Relaxed structures from a DFT study of Cr on Al's site in MgAl2O4 (Fd-3m)

They can include metastable forms and reference structures, such as a clean host or a free molecule. Learned potentials proposed many of the starting structures, and made any amorphous part.

A periodic cell (Al51CrMg26O104, charge +1, atomic moments summing to 1.8 μB), relaxed in r2SCAN:
182
Lattice="12.1271 4.0424 0 4.0424 0 12.1271 0 -12.1271 4.0424" pbc="T T T"
Mg 9.102 1.006 1.006
O 1.91 -2.135 1.91
O 9.997 -2.129 1.91
O 4.145 0.11 1.92
O 12.236 0.106 1.91
Al 2.021 -4.044 2.023
Al 8.084 -2.02 2.019
Al 6.066 -0.006 2.022
Al 12.127 2.02 2.019
O 3.931 -4.155 2.134
O 6.171 -1.911 2.13
O 7.973 -0.105 2.13
O 10.216 2.13 2.128
Mg 7.077 -5.05 3.027
Mg 3.028 -1.025 3.034
Mg 11.117 -1.011 3.035
O 6.172 -8.2 3.935
O 3.929 -5.957 3.937
O 12.018 -5.951 3.933
O 2.131 -4.156 3.938
O 10.212 -4.152 3.931
O 7.973 -1.911 3.93
O 6.172 -0.109 3.929
O 12.019 2.13 3.93
Al 8.088 -8.086 4.041
Al 2.018 -6.063 4.04
Al 10.104 -6.064 4.038
Al 4.043 -4.043 4.042
Al 12.117 -4.042 4.036
Al 6.065 -2.025 4.042
Al 8.089 -0.003 4.042
Al 10.108 2.017 4.04
O 1.914 0.114 4.146
O 4.146 -10.208 4.155
O 1.913 -7.981 4.157
O 9.996 -7.974 4.151
O 8.19 -6.174 4.152
O 5.954 -3.938 4.155
O 4.154 -2.134 4.155
O 12.238 -2.135 4.154
O 9.997 0.109 4.153
O 8.196 1.91 4.155
Mg 5.076 -7.056 5.035
Mg 1.009 -11.117 5.051
Mg 9.092 -3.031 5.052
Mg 5.075 0.992 5.071
Mg 13.135 1.011 5.051
O 5.934 -10.208 5.964
Al 4.04 -10.138 6.033
Al 1.98 -8.084 6.047
O 8.195 -7.972 5.952
O 1.91 -6.186 5.959
O 9.995 -6.175 5.95
O 4.156 -3.937 5.957
O 12.226 -3.938 5.953
O 5.954 -2.13 5.955
O 8.192 0.112 5.953
O 10 1.911 5.953
Al 10.108 -8.087 6.059
Al 8.093 -6.062 6.059
Al 6.067 -4.037 6.063
Al 4.042 -2.021 6.064
Al 12.116 -2.018 6.062
Al 10.106 0 6.063
Al 8.096 2.017 6.065
Al 14.145 4.037 6.064
O 2.15 -9.99 6.18
O 3.927 -8.176 6.189
O 12.021 -8.193 6.174
O 6.174 -5.957 6.186
O 7.974 -4.153 6.178
O 2.131 -1.912 6.172
O 10.212 -1.911 6.174
O 3.929 -0.107 6.17
O 12.02 -0.112 6.174
Mg 7.096 -9.11 7.061
Mg 11.1 -5.052 7.074
Mg 3.009 -5.034 7.056
Mg 7.077 -1.011 7.075
O 3.926 -9.982 7.993
O 2.093 -8.204 7.967
O 10.215 -8.199 7.971
O 7.986 -5.952 7.98
O 6.171 -4.156 7.981
O 3.93 -1.908 7.972
O 12.016 -1.91 7.972
O 10.214 -0.109 7.974
Al 1.979 -10.123 8.086
Cr 4.042 -8.085 8.085
Al 12.12 -8.093 8.083
Al 6.104 -6.047 8.084
Al 8.092 -4.034 8.086
Al 10.103 -2.018 8.087
Al 4.042 0 8.085
Al 12.123 0.003 8.085
Al 14.146 2.026 8.086
O 5.99 -7.967 8.203
O 4.158 -6.187 8.177
O 12.226 -6.175 8.189
O 9.996 -3.929 8.199
O 8.193 -2.13 8.197
O 5.953 0.113 8.19
O 14.04 0.11 8.198
O 12.238 1.911 8.197
Mg 9.111 -7.075 9.095
Mg 5.057 -3.017 9.094
Mg 13.116 -3.018 9.11
Mg 9.095 1.012 9.092
O 4.157 -7.994 9.982
O 12.237 -7.974 9.992
O 5.935 -6.18 9.99
O 14.037 -6.17 9.984
O 8.191 -3.934 9.996
O 9.995 -2.13 9.999
O 4.152 0.112 9.993
O 12.24 0.105 9.998
O 14.04 1.912 9.998
Al 6.105 -8.086 10.122
Al 12.118 -6.066 10.11
Al 4.044 -6.031 10.136
Al 10.103 -4.04 10.11
Al 8.085 -2.02 10.108
Al 6.063 0.002 10.105
Al 14.147 0.007 10.105
Al 12.127 2.019 10.107
O 6.174 -9.984 10.211
O 7.985 -8.189 10.216
O 10.216 -5.952 10.219
O 3.94 -4.153 10.207
O 12.016 -4.155 10.217
O 6.175 -1.907 10.218
O 14.278 -1.919 10.205
O 7.976 -0.106 10.217
O 10.215 2.128 10.217
Mg 3.008 -9.114 11.136
Mg 11.119 -9.096 11.117
Mg 7.075 -5.052 11.119
Mg 11.11 -1.006 11.12
Mg 15.16 3.035 11.116
O 7.974 -9.993 12.015
O 6.171 -8.189 12.012
O 14.257 -8.19 12.014
O 3.938 -5.961 12.014
O 12.02 -5.953 12.017
O 10.215 -4.153 12.019
O 7.975 -1.911 12.019
O 6.176 -0.107 12.019
O 14.265 -0.116 12.01
O 12.015 2.128 12.023
Al 6.066 -10.107 12.13
Al 8.094 -8.085 12.134
Al 10.107 -6.063 12.131
Al 4.044 -4.036 12.133
Al 12.123 -4.041 12.128
Al 6.064 -2.021 12.128
Al 14.146 -2.021 12.132
Al 8.083 -0.007 12.121
Al 10.109 2.02 12.122
O 4.155 -10.212 12.233
O 9.999 -7.975 12.238
O 8.193 -6.176 12.236
O 5.951 -3.936 12.236
O 14.039 -3.927 12.234
O 4.153 -2.132 12.235
O 12.239 -2.128 12.231
O 9.99 0.116 12.244
Mg 5.056 -7.075 13.147
Mg 13.134 -7.077 13.142
Mg 9.094 -3.035 13.139
O 5.952 -10.214 14.035
O 8.195 -7.975 14.039
O 9.996 -6.175 14.042
O 12.237 -3.929 14.034
Al 4.04 -10.106 14.149
Al 10.108 -8.087 14.147
Al 8.086 -6.063 14.148
Al 14.146 -4.041 14.149
O 3.932 -8.194 14.258
O 12.017 -8.198 14.262
O 6.174 -5.955 14.261
O 14.258 -5.952 14.255
Mg 7.071 -9.095 15.15

A periodic cell (Al51CrMg26O104, charge -1, atomic moments summing to 3.5 μB), relaxed in r2SCAN:
182
Lattice="12.1271 4.0424 0 4.0424 0 12.1271 0 -12.1271 4.0424" pbc="T T T"
Al 6.057 2.013 0.002
Mg 9.076 1.018 1.017
O 4.164 0.043 1.842
O 1.915 -2.115 1.927
O 9.998 -2.135 1.912
O 12.238 0.127 1.93
Al 2.026 -4.028 2.034
Al 8.09 -2.024 2.02
Al 6.063 -0.009 2.007
Al 12.123 2.031 2.037
O 3.939 -4.147 2.134
O 6.184 -1.919 2.126
O 7.975 -0.116 2.132
O 10.2 2.129 2.135
Mg 7.079 -5.048 3.036
Mg 3.042 -0.973 3.046
Mg 11.113 -1.006 3.03
O 6.17 -8.197 3.939
O 3.936 -5.951 3.939
O 12.007 -5.96 3.915
O 10.213 -4.155 3.916
O 2.134 -4.149 3.941
O 7.982 -1.916 3.929
O 6.182 -0.121 3.927
O 11.989 2.119 3.943
Al 8.08 -8.085 4.045
Al 2.022 -6.067 4.043
Al 10.103 -6.067 4.034
Al 4.046 -4.036 4.043
Al 12.12 -4.04 4.025
Al 6.068 -2.021 4.037
Al 8.08 -0.005 4.043
Al 10.086 2.016 4.043
O 4.155 -10.252 4.118
O 1.888 -7.973 4.126
O 9.993 -7.979 4.15
O 8.195 -6.176 4.149
O 5.956 -3.927 4.149
O 12.236 -2.122 4.146
O 4.156 -2.123 4.151
O 1.838 0.045 4.168
O 9.988 0.106 4.153
O 8.18 1.907 4.154
Mg 0.976 -11.157 5.018
Mg 9.114 -3.025 5.042
Mg 5.045 -7.083 5.073
Mg 5.051 0.992 5.053
Mg 13.135 1.017 5.05
O 9.998 -6.178 5.945
O 4.158 -3.921 5.942
O 12.214 -3.932 5.923
O 5.957 -2.124 5.945
Al 4.007 -10.166 6.046
O 5.948 -10.233 5.952
Al 2.004 -8.13 6.044
O 8.186 -7.974 5.953
O 1.918 -6.186 5.955
O 8.19 0.108 5.955
O 9.987 1.905 5.956
O 2.077 -10.043 6.12
O 3.886 -8.28 6.052
Al 10.093 -8.088 6.065
Al 8.085 -6.056 6.064
O 7.997 -4.144 6.149
Al 6.079 -4.034 6.062
Al 4.043 -2.021 6.063
Al 12.136 -2.025 6.059
Al 10.106 0 6.064
Al 14.133 4.033 6.064
O 11.994 -8.201 6.181
O 6.177 -5.938 6.176
O 2.127 -1.919 6.182
O 10.225 -1.906 6.171
O 3.927 -0.122 6.184
O 12.022 -0.108 6.171
Mg 7.051 -9.086 7.083
Mg 11.131 -5.062 7.068
Mg 3.034 -5.035 7.074
Mg 7.077 -1.017 7.076
O 3.837 -10.322 7.88
O 2.008 -8.28 7.927
O 10.187 -8.204 7.98
O 8.01 -5.919 7.965
O 6.246 -4.088 7.958
O 3.929 -1.92 7.976
O 12.032 -1.908 7.973
O 10.224 -0.106 7.974
Al 2.002 -10.166 8.052
Cr 4.042 -8.085 8.085
Al 12.091 -8.101 8.103
Al 6.082 -6.004 8.117
Al 8.12 -4.027 8.066
Al 10.126 -2.016 8.083
Al 4.039 -0.007 8.083
Al 12.132 0.005 8.083
Al 14.144 2.021 8.089
O 6.077 -7.89 8.243
O 12.202 -6.209 8.203
O 10.024 -3.924 8.189
O 8.223 -2.119 8.184
O 5.951 0.107 8.186
O 14.03 0.121 8.199
O 12.23 1.915 8.197
O 4.248 -5.849 8.289
Mg 9.08 -7.066 9.101
Mg 5.043 -3.07 9.081
Mg 13.161 -3.041 9.087
Mg 9.099 1.006 9.097
O 12.214 -7.983 10.02
O 14.035 -6.19 9.994
O 6.008 -6.126 10.05
O 8.217 -3.926 9.988
O 10.012 -2.13 9.991
O 4.146 0.104 9.993
O 12.237 0.115 9.995
O 14.028 1.919 10
Al 8.075 -10.103 10.111
Al 6.081 -8.039 10.125
O 4.198 -7.89 10.118
Al 12.127 -6.072 10.104
Al 4.077 -6.003 10.122
Al 10.119 -4.04 10.104
Al 8.089 -2.03 10.09
Al 6.059 -0.014 10.093
Al 14.149 0.009 10.119
Al 12.122 2.024 10.107
O 6.166 -9.984 10.214
O 7.997 -8.195 10.246
O 10.213 -5.95 10.223
O 12.026 -4.154 10.215
O 6.17 -1.928 10.2
O 14.264 -1.894 10.217
O 7.974 -0.127 10.197
O 10.215 2.134 10.215
O 3.92 -4.085 10.285
Mg 3.04 -9.087 11.095
Mg 11.097 -9.103 11.126
Mg 11.136 -1.019 11.109
Mg 15.157 3.025 11.116
Mg 7.109 -5.013 11.151
O 7.976 -10.006 12.024
O 6.196 -8.196 12.044
O 14.255 -8.2 12.02
O 12.016 -5.952 12.02
O 10.219 -4.149 12.019
O 7.978 -1.929 11.994
O 6.173 -0.127 11.996
O 14.236 -0.1 12.037
O 12.011 2.135 12.016
Al 6.063 -10.103 12.126
Al 8.092 -8.087 12.144
Al 10.109 -6.061 12.135
O 3.929 -5.917 12.051
Al 12.132 -4.043 12.124
Al 6.064 -2.021 12.127
Al 14.156 -2.013 12.125
Al 8.098 -0.02 12.098
O 4.149 -10.219 12.231
Al 4.03 -4.022 12.156
O 14.042 -3.931 12.23
O 12.243 -2.136 12.237
O 10.018 0.1 12.217
O 9.998 -7.973 12.253
O 8.204 -6.168 12.255
O 5.955 -3.916 12.258
O 4.151 -2.113 12.261
Mg 5.056 -7.066 13.13
Mg 13.133 -7.079 13.133
Mg 9.098 -3.025 13.138
O 5.95 -10.225 14.037
O 10.001 -6.17 14.05
O 12.241 -3.936 14.034
Al 4.039 -10.109 14.138
O 8.197 -7.974 14.054
Al 14.15 -4.046 14.136
O 3.93 -8.195 14.242
Al 10.105 -8.082 14.159
Al 8.088 -6.06 14.159
O 14.253 -5.957 14.246
O 12.013 -8.192 14.262
O 6.176 -5.944 14.259
Mg 7.07 -9.103 15.166

A periodic cell (Al51CrMg26O104, atomic moments summing to 2.7 μB), relaxed in r2SCAN:
182
Lattice="12.1271 4.0424 0 4.0424 0 12.1271 0 -12.1271 4.0424" pbc="T T T"
Mg 9.093 1.009 1.011
O 1.911 -2.128 1.914
O 9.994 -2.131 1.912
O 4.151 0.097 1.897
O 12.235 0.115 1.916
Al 2.02 -4.039 2.024
Al 8.084 -2.021 2.02
Al 6.061 -0.004 2.021
Al 12.125 2.023 2.025
O 3.933 -4.15 2.133
O 6.174 -1.914 2.131
O 7.973 -0.109 2.131
O 10.211 2.129 2.131
Mg 7.076 -5.05 3.032
Mg 3.031 -1.008 3.033
Mg 11.114 -1.009 3.031
O 6.175 -8.196 3.936
O 3.934 -5.952 3.935
O 12.011 -5.954 3.926
O 2.131 -4.152 3.935
O 10.209 -4.153 3.925
O 7.974 -1.912 3.932
O 6.173 -0.11 3.933
O 12.009 2.126 3.934
Al 8.084 -8.086 4.044
Al 2.021 -6.065 4.037
Al 10.102 -6.064 4.039
Al 4.043 -4.041 4.044
Al 12.117 -4.04 4.03
Al 6.063 -2.021 4.042
Al 8.083 -0.002 4.043
Al 10.1 2.018 4.043
O 4.151 -10.23 4.141
O 1.897 -7.975 4.138
O 12.237 -2.127 4.149
O 9.995 -7.976 4.152
O 8.192 -6.174 4.153
O 5.955 -3.933 4.154
O 4.152 -2.13 4.152
O 1.895 0.098 4.152
O 9.993 0.108 4.153
O 8.19 1.909 4.154
Mg 0.997 -11.129 5.04
Mg 9.097 -3.03 5.05
Mg 5.057 -7.071 5.052
Mg 5.056 1.007 5.058
Mg 13.136 1.012 5.051
O 12.223 -3.933 5.937
O 5.945 -10.218 5.953
Al 4.026 -10.126 6.045
Al 2 -8.101 6.042
O 8.192 -7.976 5.953
O 1.91 -6.181 5.95
O 9.997 -6.174 5.95
O 4.153 -3.932 5.954
O 5.954 -2.128 5.953
O 8.192 0.111 5.955
O 9.997 1.909 5.955
O 3.905 -8.221 6.111
Al 10.102 -8.086 6.064
Al 8.088 -6.064 6.065
Al 6.066 -4.038 6.066
Al 4.042 -2.021 6.064
Al 12.124 -2.023 6.061
Al 10.106 0 6.064
Al 8.087 2.023 6.067
Al 14.145 4.038 6.061
O 2.114 -10.012 6.156
O 12.011 -8.197 6.176
O 6.175 -5.951 6.182
O 7.978 -4.151 6.169
O 2.13 -1.915 6.174
O 10.214 -1.909 6.172
O 3.931 -0.111 6.173
O 12.019 -0.111 6.172
Mg 7.076 -9.1 7.072
Mg 3.028 -5.05 7.069
Mg 11.117 -5.054 7.071
Mg 7.076 -1.012 7.075
O 3.906 -10.059 7.95
O 2.067 -8.221 7.947
O 10.206 -8.2 7.976
O 7.987 -5.94 7.975
O 6.19 -4.141 7.976
O 3.932 -1.913 7.975
O 12.021 -1.909 7.973
O 10.218 -0.108 7.974
Al 2.001 -10.125 8.069
Cr 4.041 -8.085 8.085
Al 12.115 -8.094 8.089
Al 6.083 -6.044 8.1
Al 8.097 -4.034 8.081
Al 10.111 -2.018 8.084
Al 4.041 -0.002 8.084
Al 12.128 0.002 8.083
Al 14.148 2.021 8.085
O 6.016 -7.949 8.222
O 12.224 -6.187 8.194
O 4.178 -6.112 8.22
O 10.005 -3.928 8.193
O 8.202 -2.127 8.193
O 5.953 0.11 8.192
O 14.039 0.11 8.194
O 12.237 1.912 8.195
Mg 9.093 -7.074 9.098
Mg 5.054 -3.034 9.095
Mg 13.136 -3.027 9.098
Mg 9.097 1.009 9.096
O 12.234 -7.976 10.001
O 5.971 -6.158 10.013
O 14.035 -6.176 9.988
O 8.2 -3.93 9.994
O 10.001 -2.13 9.995
O 4.151 0.108 9.994
O 12.24 0.109 9.995
O 14.038 1.914 9.996
Al 6.083 -8.07 10.127
O 4.178 -7.948 10.058
Al 12.122 -6.064 10.104
Al 4.058 -6.043 10.125
Al 10.109 -4.042 10.105
Al 8.087 -2.022 10.102
Al 6.064 -0.003 10.103
Al 14.152 0.005 10.106
Al 12.128 2.021 10.106
O 6.174 -9.989 10.219
O 7.987 -8.194 10.233
O 10.213 -5.953 10.219
O 12.019 -4.151 10.216
O 3.934 -4.139 10.23
O 6.174 -1.914 10.214
O 14.267 -1.909 10.216
O 7.976 -0.114 10.211
O 10.218 2.13 10.215
Mg 3.026 -9.099 11.118
Mg 11.114 -9.097 11.119
Mg 7.087 -5.041 11.129
Mg 11.119 -1.01 11.116
Mg 15.158 3.031 11.117
O 7.975 -10 12.02
O 6.187 -8.195 12.031
O 14.256 -8.194 12.015
O 12.019 -5.953 12.016
O 3.933 -5.939 12.028
O 10.216 -4.152 12.017
O 7.976 -1.917 12.012
O 6.174 -0.114 12.013
O 14.255 -0.109 12.017
O 12.015 2.129 12.019
Al 6.063 -10.105 12.132
Al 8.094 -8.087 12.139
Al 10.108 -6.063 12.13
Al 4.04 -4.033 12.136
Al 12.126 -4.041 12.125
Al 6.064 -2.021 12.128
Al 14.15 -2.02 12.13
Al 8.087 -0.009 12.118
Al 10.103 2.02 12.125
O 4.15 -10.218 12.234
O 10.002 -7.975 12.244
O 8.199 -6.173 12.244
O 5.953 -3.929 12.241
O 14.036 -3.931 12.233
O 4.152 -2.126 12.242
O 12.239 -2.13 12.235
O 10 0.109 12.237
Mg 5.053 -7.072 13.136
Mg 13.135 -7.077 13.137
Mg 9.096 -3.031 13.138
O 5.952 -10.219 14.041
O 8.199 -7.975 14.047
O 9.999 -6.173 14.043
O 12.235 -3.932 14.035
Al 4.04 -10.107 14.144
Al 14.145 -4.043 14.143
O 3.928 -8.195 14.25
Al 10.109 -8.085 14.153
Al 8.086 -6.063 14.153
O 12.019 -8.195 14.261
O 6.174 -5.95 14.255
O 14.255 -5.955 14.254
Mg 7.073 -9.097 15.16

A periodic cell (Al23CrMg12O48, charge +3), relaxed in HSE06:
84
Lattice="-8.0847 -4.0424 4.0424 -4.0424 4.0424 8.0847 -4.0424 8.0847 -4.0424" pbc="T T T"
Al -4.059 6.119 -1.969
O -5.92 6.162 -1.922
O -10.007 3.931 -0.087
O -4.139 6.157 -0.115
O -5.937 7.962 -0.12
Al -2.022 2.02 0.017
Al -8.079 4.042 -0.004
Al -6.061 6.063 0
O -3.922 1.913 0.109
O -6.185 4.165 0.12
O -7.984 5.971 0.115
Mg -7.043 0.997 1.011
Mg -11.11 5.101 1.015
Mg -7.024 9.142 0.951
O -10.275 1.845 1.849
O -3.918 0.107 1.905
O -2.128 1.913 1.914
O -7.995 4.153 1.924
O -6.203 5.966 1.922
Al -2.025 0.02 2.008
Al -4.04 2.021 2.021
Al -6.055 4.022 2.034
Al -8.063 6.005 1.969
O -8.204 -0.096 2.115
Al -10.051 -0.028 2.075
O -5.953 2.129 2.129
O -12.213 3.931 2.118
O -4.163 3.935 2.137
O -9.931 6.241 2.193
O -8.134 8.032 2.23
Mg -5.052 -0.998 3.003
Mg -9.098 2.983 3.027
Mg -4.992 7.029 2.985
O -8.197 -1.89 3.928
O -10.01 -0.096 3.922
O -4.159 2.129 3.933
O -5.959 3.926 3.935
Al -8.083 0 4.042
Al -6.059 2.022 4.025
Al -12.129 4.042 4.046
Al -4.041 4.042 4.043
O -8.142 6.271 3.982
O -9.894 8.031 3.99
Cr -8.084 8.086 4.04
O -10.2 4.154 4.129
O -12.01 5.971 4.141
Al -10.156 6.006 4.062
O -6.27 8.141 4.095
O -8.023 9.9 4.103
O -6.156 0.095 4.162
O -7.968 1.89 4.157
Mg -11.114 0.997 5.081
Mg -7.029 5.01 5.096
Mg -11.174 9.142 5.1
O -12.005 4.165 5.939
O -10.203 5.966 5.921
O -8.028 8.14 5.855
Al -6.118 0.028 6.007
O -7.963 0.096 5.969
O -6.162 1.881 5.963
O -3.933 4.159 5.961
Al -8.1 2.022 6.066
Al -10.091 4.022 6.069
Al -12.125 6.064 6.063
O -9.996 2.129 6.172
O -8.19 3.926 6.166
O -14.047 6.162 6.205
O -5.96 6.203 6.164
O -12.245 7.963 6.187
Mg -5.095 3.075 7.03
Mg -9.122 -0.997 7.073
Mg -9.139 7.029 7.132
O -8.192 2.129 7.966
O -9.987 3.935 7.962
O -12.239 6.157 7.986
Al -10.104 2.021 8.085
Al -8.082 4.043 8.084
Al -14.093 6.119 8.065
O -10.22 0.107 8.207
O -12.016 1.913 8.203
O -6.164 4.159 8.192
O -10.211 1.913 9.997
Al -10.117 0.02 10.1
Al -12.108 2.02 10.103

A periodic cell (Al23CrMg12O48, charge +2, net moment 1 μB), relaxed in HSE06:
84
Lattice="-8.0847 -4.0424 4.0424 -4.0424 4.0424 8.0847 -4.0424 8.0847 -4.0424" pbc="T T T"
Al -4.055 6.11 -1.992
O -5.934 6.17 -1.914
O -10.001 3.937 -0.096
O -4.143 6.161 -0.118
O -5.943 7.969 -0.113
Al -2.021 2.02 0.01
Al -8.079 4.042 -0.003
Al -6.061 6.064 0
O -3.924 1.913 0.109
O -6.18 4.158 0.113
O -7.98 5.966 0.118
Mg -7.052 1.004 1.009
Mg -11.111 5.088 1.014
Mg -7.04 9.129 0.974
O -3.922 0.109 1.906
O -10.25 1.867 1.874
O -2.129 1.912 1.911
O -7.987 4.148 1.918
O -6.189 5.957 1.914
Al -2.024 0.013 2.015
Al -4.04 2.021 2.021
Al -6.056 4.029 2.027
Al -8.068 6.017 1.992
O -8.2 -0.099 2.119
Al -10.061 -0.015 2.065
O -5.951 2.13 2.131
O -12.221 3.936 2.124
O -4.158 3.933 2.136
O -9.958 6.218 2.168
O -8.158 8.005 2.2
Mg -5.05 -1.005 3.011
Mg -9.097 2.996 3.028
Mg -5.015 7.04 2.999
O -8.196 -1.895 3.928
O -10.005 -0.099 3.926
O -4.157 2.13 3.933
O -5.957 3.928 3.934
O -8.177 6.211 3.947
Al -8.083 0 4.042
Al -6.059 2.022 4.032
Al -12.128 4.042 4.045
Al -4.041 4.042 4.043
O -9.922 8.007 3.968
Cr -8.083 8.085 4.042
O -10.207 4.148 4.138
O -12.006 5.967 4.145
Al -10.132 6.016 4.057
O -6.243 8.163 4.117
O -7.988 9.958 4.137
O -6.16 0.099 4.158
O -7.969 1.895 4.156
Mg -11.116 1.005 5.073
Mg -7.046 5.026 5.079
Mg -11.151 9.13 5.085
O -12.012 4.158 5.945
O -10.21 5.958 5.936
O -8.007 8.165 5.885
Al -6.105 0.015 6.018
O -7.966 0.099 5.965
O -6.164 1.887 5.961
O -3.932 4.157 5.958
Al -8.092 2.022 6.065
Al -10.098 4.029 6.069
Al -12.125 6.064 6.063
O -9.994 2.13 6.173
O -8.19 3.927 6.168
O -14.04 6.169 6.191
O -5.959 6.197 6.166
O -12.238 7.969 6.182
Mg -5.077 3.059 7.048
Mg -9.113 -1.005 7.075
Mg -9.125 7.041 7.11
O -8.191 2.129 7.968
O -9.989 3.933 7.966
O -12.243 6.161 7.982
Al -10.104 2.021 8.085
Al -8.082 4.042 8.084
Al -14.118 6.111 8.07
O -10.219 0.109 8.203
O -12.016 1.913 8.201
O -6.166 4.157 8.192
O -10.214 1.912 9.996
Al -10.11 0.013 10.101
Al -12.115 2.02 10.104

A periodic cell (Al23CrMg12O48, charge +1, net moment 2 μB), relaxed in HSE06:
84
Lattice="-8.0847 -4.0424 4.0424 -4.0424 4.0424 8.0847 -4.0424 8.0847 -4.0424" pbc="T T T"
Al -4.032 6.092 -1.994
O -5.928 6.17 -1.915
O -9.985 3.93 -0.104
O -4.14 6.17 -0.109
O -5.941 7.97 -0.111
Al -2.01 2.021 0.004
Al -8.07 4.043 -0.004
Al -6.053 6.064 0
O -3.919 1.913 0.109
O -6.165 4.158 0.112
O -7.967 5.959 0.109
Mg -7.051 1.008 1.013
Mg -11.105 5.064 1.009
Mg -7.047 9.113 0.994
O -3.919 0.11 1.908
O -10.221 1.901 1.904
O -2.122 1.911 1.91
O -7.969 4.154 1.914
O -6.178 5.958 1.915
Al -10.065 -0.003 2.042
Al -2.016 0.006 2.018
Al -4.032 2.022 2.022
Al -6.048 4.037 2.025
Al -8.074 6.036 1.994
O -8.182 -0.105 2.13
O -5.942 2.133 2.132
O -12.222 3.932 2.128
O -4.145 3.934 2.134
O -9.97 6.185 2.139
O -8.183 7.983 2.149
Mg -5.045 -1.006 3.022
Mg -9.085 3.022 3.034
Mg -5.024 7.059 3.019
O -8.186 -1.905 3.932
O -9.989 -0.105 3.928
O -4.145 2.131 3.934
O -5.945 3.933 3.933
O -8.186 6.189 3.939
O -9.991 7.972 3.931
Al -8.074 0.001 4.043
Al -6.053 2.023 4.039
Al -12.121 4.043 4.047
Al -4.031 4.043 4.043
Al -10.126 6.043 4.043
Cr -8.074 8.085 4.043
O -10.206 4.155 4.147
O -12.011 5.955 4.148
O -7.963 9.982 4.146
O -6.16 0.106 4.157
O -7.963 1.906 4.154
O -6.158 8.198 4.154
Mg -11.104 1.007 5.063
Mg -7.047 5.04 5.069
Mg -11.124 9.112 5.066
O -10.206 5.957 5.942
O -7.966 8.187 5.936
Al -6.084 0.004 6.043
O -7.966 0.106 5.955
O -6.164 1.901 5.956
O -12.007 4.156 5.95
O -3.921 4.152 5.957
Al -8.081 2.024 6.063
Al -10.094 4.039 6.067
Al -12.117 6.064 6.064
O -9.986 2.133 6.173
O -8.185 3.933 6.17
O -14.027 6.171 6.186
O -5.942 6.185 6.171
O -12.227 7.972 6.177
Mg -9.098 -1.007 7.073
Mg -5.059 3.046 7.059
Mg -9.102 7.058 7.092
O -8.185 2.132 7.97
O -9.984 3.934 7.971
O -12.222 6.173 7.979
Al -10.095 2.022 8.085
Al -8.076 4.043 8.084
Al -14.108 6.085 8.085
O -10.208 0.11 8.199
O -12.006 1.911 8.2
O -6.162 4.153 8.194
O -10.205 1.91 9.996
Al -10.097 0.005 10.103
Al -12.11 2.019 10.108

A periodic cell (Al23CrMg12O48, net moment 3 μB), relaxed in HSE06:
84
Lattice="-8.0847 -4.0424 4.0424 -4.0424 4.0424 8.0847 -4.0424 8.0847 -4.0424" pbc="T T T"
Al -4.019 6.083 -2.001
Al -6.054 8.086 -2.02
O -5.936 6.173 -1.912
O -9.974 3.94 -0.114
O -4.146 6.184 -0.096
O -5.949 7.973 -0.109
Al -2.012 2.021 0.002
Al -8.066 4.043 -0.008
Al -6.053 6.064 0
O -3.922 1.911 0.111
O -6.157 4.155 0.11
O -7.96 5.944 0.097
Mg -7.066 1.011 1.012
Mg -11.116 5.041 1
Mg -7.062 9.099 1.008
O -3.922 0.109 1.911
O -10.192 1.926 1.925
O -2.123 1.911 1.913
O -7.96 4.145 1.9
O -6.169 5.954 1.913
Al -10.079 0.015 2.038
Al -4.032 2.022 2.021
Al -6.052 4.042 2.021
Al -8.087 6.046 2.001
O -8.177 -0.111 2.141
O -5.941 2.132 2.13
O -12.231 3.941 2.143
O -4.142 3.934 2.132
O -9.998 6.159 2.118
O -8.209 7.95 2.078
Mg -5.044 -1.01 3.033
Mg -9.075 3.045 3.042
Mg -5.039 7.072 3.031
O -8.189 -1.914 3.928
O -9.977 -0.111 3.94
O -4.142 2.133 3.932
O -5.942 3.933 3.933
O -8.209 6.119 3.907
O -10.04 7.951 3.908
Al -8.074 0.001 4.043
Al -6.052 2.023 4.041
Al -4.031 4.043 4.042
Al -10.115 6.047 4.03
Cr -8.075 8.085 4.042
O -6.172 0.112 4.145
Al -12.125 4.043 4.051
O -7.96 1.915 4.157
O -10.217 4.146 4.157
O -12.02 5.944 4.157
O -6.11 8.22 4.177
O -7.94 10.051 4.178
Mg -11.105 1.011 5.052
Mg -7.061 5.051 5.056
Mg -11.11 9.099 5.055
O -7.972 0.112 5.945
O -10.204 5.955 5.947
Al -6.07 -0.014 6.047
O -6.163 1.904 5.954
O -12.007 4.156 5.959
O -3.923 4.152 5.952
O -7.94 8.221 6.008
Al -8.076 2.023 6.065
Al -10.096 4.043 6.064
Al -12.117 6.064 6.064
Al -14.137 8.085 6.063
O -9.987 2.133 6.177
O -8.184 3.934 6.175
O -14.03 6.173 6.181
O -5.943 6.182 6.174
O -12.226 7.973 6.168
Mg -9.083 -1.01 7.074
Mg -5.045 3.035 7.072
Mg -9.087 7.072 7.077
O -8.186 2.134 7.975
O -9.985 3.934 7.975
O -12.214 6.184 7.971
Al -10.096 2.022 8.085
Al -8.075 4.043 8.086
Al -14.119 6.082 8.098
O -10.206 0.109 8.195
O -12.006 1.91 8.195
O -6.165 4.152 8.194
O -10.204 1.911 9.994
Al -12.115 2.021 10.105
